Relaxed structures: NaAlSe2

Biaxial strain was applied to NaAlSe2 in the (001) plane. Positive strain is tensile. Indices refer to the conventional cell of the ordered crystal (C2/c). The atoms and the rest of the lattice relaxed, so that the only stress is the imposed one.

NaAlSe2 (C2/c), relaxed in HSE06 (our DFT code):
{"group": "C2/c", "cell": {"a": 8.753, "b": 9.352, "c": 6.229, "beta": 126.52}, "sites": [["Al", "4e", 0, 0.4907, 0.25], ["Na", "4e", 0, 0.1121, 0.75], ["Se", "8f", 0.1927, 0.3697, 0.6725]]}

NaAlSe2 (C2/c), relaxed in HISS (our DFT code):
{"group": "C2/c", "cell": {"a": 8.762, "b": 9.197, "c": 6.224, "beta": 126.62}, "sites": [["Al", "4e", 0, 0.4896, 0.75], ["Na", "4e", 0, 0.1086, 0.25], ["Se", "8f", 0.1913, 0.3686, 0.1726]]}

NaAlSe2 (C2/c), relaxed in LDA (CP2K):
{"group": "C2/c", "cell": {"a": 8.612, "b": 8.634, "c": 6.206, "beta": 126.87}, "sites": [["Al", "4e", 0, 0.4873, 0.75], ["Na", "4e", 0, 0.091, 0.25], ["Se", "8f", 0.1959, 0.3587, 0.1769]]}

NaAlSe2 (C2/c), -1.6% biaxial strain in the (001) plane, relaxed in HSE06 (our DFT code):
{"group": "C2/c", "cell": {"a": 8.622, "b": 9.204, "c": 6.245, "beta": 126.14}, "sites": [["Al", "4e", 0, 0.4887, 0.25], ["Na", "4e", 0, 0.1087, 0.75], ["Se", "8f", 0.1954, 0.369, 0.6727]]}

NaAlSe2 (C2/c), -1.6% biaxial strain in the (001) plane, relaxed in PBEsol (GPAW):
{"group": "C2/c", "cell": {"a": 8.6, "b": 8.659, "c": 6.271, "beta": 126.46}, "sites": [["Al", "4e", 0, 0.4858, 0.25], ["Na", "4e", 0, 0.0926, 0.75], ["Se", "8f", 0.1971, 0.3593, 0.6761]]}

NaAlSe2 (C2/c), -1.6% biaxial strain in the (001) plane, relaxed in r2SCAN (our DFT code):
{"group": "C2/c", "cell": {"a": 8.597, "b": 9.055, "c": 6.26, "beta": 126.32}, "sites": [["Al", "4e", 0, 0.4873, 0.25], ["Na", "4e", 0, 0.1059, 0.75], ["Se", "8f", 0.1971, 0.3676, 0.6751]]}

NaAlSe2 (C2/c), -1.6% biaxial strain in the (001) plane, relaxed in r2SCAN-L (VASP):
{"group": "C2/c", "cell": {"a": 8.569, "b": 8.873, "c": 6.283, "beta": 126.58}, "sites": [["Al", "4e", 0, 0.4857, 0.25], ["Na", "4e", 0, 0.1014, 0.75], ["Se", "8f", 0.198, 0.3656, 0.677]]}

NaAlSe2 (C2/c), -1.6% biaxial strain in the (001) plane, relaxed in HISS (our DFT code):
{"group": "C2/c", "cell": {"a": 8.621, "b": 9.046, "c": 6.24, "beta": 126.2}, "sites": [["Al", "4e", 0, 0.4874, 0.75], ["Na", "4e", 0, 0.1053, 0.25], ["Se", "8f", 0.1941, 0.3679, 0.1728]]}

NaAlSe2 (C2/c), -1.6% biaxial strain in the (001) plane, relaxed in LDA (CP2K) (doubtful: it relaxed to a cell whose proportions differ from the given one's by over 8%):
{"group": "C2/c", "cell": {"a": 8.48, "b": 8.485, "c": 6.227, "beta": 126.4}, "sites": [["Al", "4e", 0, 0.4837, 0.75], ["Na", "4e", 0, 0.09, 0.25], ["Se", "8f", 0.1983, 0.3582, 0.1777]]}

NaAlSe2 (C2/c), -0.8% biaxial strain in the (001) plane, relaxed in HSE06 (our DFT code):
{"group": "C2/c", "cell": {"a": 8.692, "b": 9.279, "c": 6.237, "beta": 126.34}, "sites": [["Al", "4e", 0, 0.4897, 0.25], ["Na", "4e", 0, 0.1103, 0.75], ["Se", "8f", 0.194, 0.3694, 0.6726]]}

NaAlSe2 (C2/c), -0.8% biaxial strain in the (001) plane, relaxed in PBEsol (GPAW):
{"group": "C2/c", "cell": {"a": 8.669, "b": 8.729, "c": 6.262, "beta": 126.69}, "sites": [["Al", "4e", 0, 0.4875, 0.25], ["Na", "4e", 0, 0.0931, 0.75], ["Se", "8f", 0.1958, 0.3596, 0.6758]]}

NaAlSe2 (C2/c), -0.8% biaxial strain in the (001) plane, relaxed in r2SCAN (our DFT code):
{"group": "C2/c", "cell": {"a": 8.667, "b": 9.129, "c": 6.252, "beta": 126.53}, "sites": [["Al", "4e", 0, 0.4885, 0.75], ["Na", "4e", 0, 0.1069, 0.25], ["Se", "8f", 0.1956, 0.3679, 0.1749]]}

NaAlSe2 (C2/c), -0.8% biaxial strain in the (001) plane, relaxed in r2SCAN-L (VASP):
{"group": "C2/c", "cell": {"a": 8.639, "b": 8.945, "c": 6.255, "beta": 126.55}, "sites": [["Al", "4e", 0, 0.4864, 0.25], ["Na", "4e", 0, 0.1063, 0.75], ["Se", "8f", 0.1968, 0.3663, 0.6769]]}

NaAlSe2 (C2/c), -0.8% biaxial strain in the (001) plane, relaxed in HISS (our DFT code):
{"group": "C2/c", "cell": {"a": 8.691, "b": 9.12, "c": 6.232, "beta": 126.42}, "sites": [["Al", "4e", 0, 0.4885, 0.25], ["Na", "4e", 0, 0.1067, 0.75], ["Se", "8f", 0.1927, 0.3682, 0.6727]]}

NaAlSe2 (C2/c), -0.8% biaxial strain in the (001) plane, relaxed in LDA (CP2K) (doubtful: it relaxed to a cell whose proportions differ from the given one's by over 8%):
{"group": "C2/c", "cell": {"a": 8.549, "b": 8.554, "c": 6.217, "beta": 126.63}, "sites": [["Al", "4e", 0, 0.4855, 0.75], ["Na", "4e", 0, 0.0905, 0.25], ["Se", "8f", 0.1971, 0.3584, 0.1773]]}

NaAlSe2 (C2/c), +0.8% biaxial strain in the (001) plane, relaxed in HSE06 (our DFT code):
{"group": "C2/c", "cell": {"a": 8.833, "b": 9.429, "c": 6.222, "beta": 126.74}, "sites": [["Al", "4e", 0, 0.4916, 0.25], ["Na", "4e", 0, 0.1149, 0.75], ["Se", "8f", 0.191, 0.37, 0.6725]]}

NaAlSe2 (C2/c), +0.8% biaxial strain in the (001) plane, relaxed in PBEsol (GPAW):
{"group": "C2/c", "cell": {"a": 8.809, "b": 8.87, "c": 6.246, "beta": 127.13}, "sites": [["Al", "4e", 0, 0.4903, 0.75], ["Na", "4e", 0, 0.095, 0.25], ["Se", "8f", 0.1932, 0.3604, 0.1753]]}

NaAlSe2 (C2/c), +0.8% biaxial strain in the (001) plane, relaxed in r2SCAN (our DFT code):
{"group": "C2/c", "cell": {"a": 8.807, "b": 9.276, "c": 6.237, "beta": 126.91}, "sites": [["Al", "4e", 0, 0.4906, 0.75], ["Na", "4e", 0, 0.1102, 0.25], ["Se", "8f", 0.1927, 0.3684, 0.1744]]}

NaAlSe2 (C2/c), +0.8% biaxial strain in the (001) plane, relaxed in r2SCAN-L (VASP):
{"group": "C2/c", "cell": {"a": 8.778, "b": 9.089, "c": 6.243, "beta": 126.89}, "sites": [["Al", "4e", 0, 0.4884, 0.25], ["Na", "4e", 0, 0.1161, 0.75], ["Se", "8f", 0.1944, 0.3676, 0.6765]]}

NaAlSe2 (C2/c), +0.8% biaxial strain in the (001) plane, relaxed in HISS (our DFT code):
{"group": "C2/c", "cell": {"a": 8.832, "b": 9.267, "c": 6.217, "beta": 126.81}, "sites": [["Al", "4e", 0, 0.4905, 0.75], ["Na", "4e", 0, 0.1107, 0.25], ["Se", "8f", 0.1899, 0.3689, 0.1725]]}

NaAlSe2 (C2/c), +0.8% biaxial strain in the (001) plane, relaxed in LDA (CP2K) (doubtful: it relaxed to a cell whose proportions differ from the given one's by over 8%):
{"group": "C2/c", "cell": {"a": 8.687, "b": 8.692, "c": 6.2, "beta": 127.01}, "sites": [["Al", "4e", 0, 0.4886, 0.75], ["Na", "4e", 0, 0.0958, 0.25], ["Se", "8f", 0.1949, 0.3595, 0.1766]]}

NaAlSe2 (C2/c), +1.6% biaxial strain in the (001) plane, relaxed in HSE06 (our DFT code):
{"group": "C2/c", "cell": {"a": 8.903, "b": 9.504, "c": 6.214, "beta": 126.92}, "sites": [["Al", "4e", 0, 0.4923, 0.75], ["Na", "4e", 0, 0.118, 0.25], ["Se", "8f", 0.1894, 0.3704, 0.1725]]}

NaAlSe2 (C2/c), +1.6% biaxial strain in the (001) plane, relaxed in PBEsol (GPAW):
{"group": "C2/c", "cell": {"a": 8.879, "b": 8.94, "c": 6.239, "beta": 127.33}, "sites": [["Al", "4e", 0, 0.4915, 0.75], ["Na", "4e", 0, 0.0967, 0.25], ["Se", "8f", 0.1919, 0.3608, 0.175]]}

NaAlSe2 (C2/c), +1.6% biaxial strain in the (001) plane, relaxed in r2SCAN (our DFT code):
{"group": "C2/c", "cell": {"a": 8.877, "b": 9.35, "c": 6.229, "beta": 127.09}, "sites": [["Al", "4e", 0, 0.4915, 0.25], ["Na", "4e", 0, 0.1126, 0.75], ["Se", "8f", 0.1911, 0.3687, 0.6742]]}

NaAlSe2 (C2/c), +1.6% biaxial strain in the (001) plane, relaxed in r2SCAN-L (VASP):
{"group": "C2/c", "cell": {"a": 8.848, "b": 9.161, "c": 6.238, "beta": 127.32}, "sites": [["Al", "4e", 0, 0.4899, 0.25], ["Na", "4e", 0, 0.106, 0.75], ["Se", "8f", 0.192, 0.3664, 0.6762]]}

NaAlSe2 (C2/c), +1.6% biaxial strain in the (001) plane, relaxed in HISS (our DFT code):
{"group": "C2/c", "cell": {"a": 8.902, "b": 9.34, "c": 6.21, "beta": 127.0}, "sites": [["Al", "4e", 0, 0.4913, 0.25], ["Na", "4e", 0, 0.1134, 0.75], ["Se", "8f", 0.1884, 0.3693, 0.6725]]}

NaAlSe2 (C2/c), +1.6% biaxial strain in the (001) plane, relaxed in LDA (CP2K) (doubtful: it relaxed to a cell whose proportions differ from the given one's by over 8%):
{"group": "C2/c", "cell": {"a": 8.756, "b": 8.761, "c": 6.191, "beta": 127.4}, "sites": [["Al", "4e", 0, 0.4904, 0.25], ["Na", "4e", 0, 0.0907, 0.75], ["Se", "8f", 0.1931, 0.3588, 0.6764]]}

NaAlSe2 (C2/c), +1.6% biaxial strain in the (001) plane, other dimensions held, relaxed in HSE06 (our DFT code):
{"group": "C2/c", "cell": {"a": 8.903, "b": 9.504, "c": 6.265, "beta": 126.98}, "sites": [["Al", "4e", 0, 0.4917, 0.75], ["Na", "4e", 0, 0.1181, 0.25], ["Se", "8f", 0.1896, 0.3714, 0.1723]]}

NaAlSe2 (C2/c), +1.6% biaxial strain in the (001) plane, other dimensions held, relaxed in PBEsol (GPAW):
{"group": "C2/c", "cell": {"a": 8.879, "b": 8.94, "c": 6.29, "beta": 127.35}, "sites": [["Al", "4e", 0, 0.4908, 0.75], ["Na", "4e", 0, 0.0976, 0.25], ["Se", "8f", 0.1921, 0.3619, 0.1747]]}

NaAlSe2 (C2/c), +1.6% biaxial strain in the (001) plane, other dimensions held, relaxed in r2SCAN (our DFT code):
{"group": "C2/c", "cell": {"a": 8.877, "b": 9.35, "c": 6.28, "beta": 127.16}, "sites": [["Al", "4e", 0, 0.4909, 0.25], ["Na", "4e", 0, 0.1129, 0.75], ["Se", "8f", 0.1914, 0.3697, 0.6741]]}

NaAlSe2 (C2/c), +1.6% biaxial strain in the (001) plane, other dimensions held, relaxed in r2SCAN-L (VASP):
{"group": "C2/c", "cell": {"a": 8.848, "b": 9.161, "c": 6.286, "beta": 127.33}, "sites": [["Al", "4e", 0, 0.4903, 0.25], ["Na", "4e", 0, 0.1083, 0.75], ["Se", "8f", 0.1924, 0.3675, 0.6755]]}

NaAlSe2 (C2/c), +1.6% biaxial strain in the (001) plane, other dimensions held, relaxed in HISS (our DFT code):
{"group": "C2/c", "cell": {"a": 8.901, "b": 9.34, "c": 6.261, "beta": 127.05}, "sites": [["Al", "4e", 0, 0.4907, 0.25], ["Na", "4e", 0, 0.1136, 0.75], ["Se", "8f", 0.1886, 0.3703, 0.6723]]}

NaAlSe2 (C2/c), +1.6% biaxial strain in the (001) plane, other dimensions held, relaxed in LDA (CP2K) (doubtful: it relaxed to a cell whose proportions differ from the given one's by over 8%):
{"group": "C2/c", "cell": {"a": 8.756, "b": 8.761, "c": 6.243, "beta": 127.33}, "sites": [["Al", "4e", 0, 0.4893, 0.75], ["Na", "4e", 0, 0.0966, 0.25], ["Se", "8f", 0.1936, 0.3607, 0.1762]]}
